Crystal record: MnNi7 (Fm-3m)

The starting structure is a calculated one from the Alexandria database (agm002290078).

The geometry is from PBEsol (VASP, 500 eV cutoff) under symmetry constraints. Single-point runs followed with the hybrid HSE06 (our DFT code).

Computing times, on virtual CPUs of a shared AMD EPYC server
Method | k-points | One run
PBEsol (VASP) | 9×9×9 | not given
r2SCAN (our DFT code) | 9×9×9 | 34 s on 1 CPU
MS1 (VASP) | 9×9×9 | not given
HSE06 (our DFT code) | 7×7×7 | 46 s on 8 CPUs
HSE03 (our DFT code) | 7×7×7 | 43 s on 8 CPUs
PBEsol+DMFT (w2dynamics) | 10×10×10 | not given
One run is the wall time to compute the 8-atom cell from scratch, at fixed geometry with those k-points, plus any analysis of its bands, orbitals and charges, which differs between methods. DMFT's k-points and times are for primitive cells, which can have fewer atoms, and one run covers its bands and all the iterations of its loop.

The formation energy's elemental references include antiferromagnetic fcc Mn. The orbital moments come from the runs for the magnetic anisotropy, which add spin-orbit coupling to each method's collinear density on a finer k-mesh than the one listed (in the first method, 11×11×11), with the spins along a cube axis. The element is Mn. Such a moment is a mean over its atoms, is positive along an atom's spin, and counts only what lies near the atom, in a way that differs between programs. In tests, PBEsol's were about right for Ni, but 25 to 40% below the measured ones for Fe and Co. HSE06 tends to make a metal's bands too wide and its moments too large, so a GGA is often nearer to measurement. Bulk MnNi7 was computed with parallel spins. At its relaxed geometry under PBEsol, one antiparallel start ends about 40 meV per magnetic atom higher, and no other order was tried.

The crystal is cubic (Fm-3m). Its primitive cell in extended XYZ format, in Å:
8
Lattice="-2.4675 -2.4675 3.4895 -2.4675 2.4675 3.4895 -4.9349 0 0" pbc="T T T"
Mn 0 0 0
Ni -4.935 0 3.49
Ni -1.234 -1.234 1.745
Ni -3.701 -1.234 1.745
Ni -3.701 1.234 1.745
Ni -1.234 1.234 1.745
Ni -2.467 0 3.49
Ni -2.467 0 0

Property | Method and value
Formation energy (eV/atom) | PBEsol gives −0.036
Spin moment per atom (μB) | PBEsol gives 0.96, HSE06 gives 1.15
Volume per atom (Å³) | PBEsol gives 10.62
Orbital moment of the most magnetic element (μB) | PBEsol gives 0.011

It has no band gap in PBEsol, and the states at the Fermi level are mainly Ni d. It has none in HSE06 or HSE03 either. Dynamical mean-field theory (PBEsol+DMFT in w2dynamics; U = 6 eV and J = 0.76 eV on Mn d; U = 8.5 eV and J = 0.93 eV on Ni d) describes the paramagnet at 600 K. Such results depend on U and J. The paramagnet is a metal whose carriers scatter off the localised d electrons of Mn, so no mass enhancement is given. It has unscreened d moments of up to 3.5 μB.

At 0 K, PBEsol finds no imaginary vibration at the zone centre.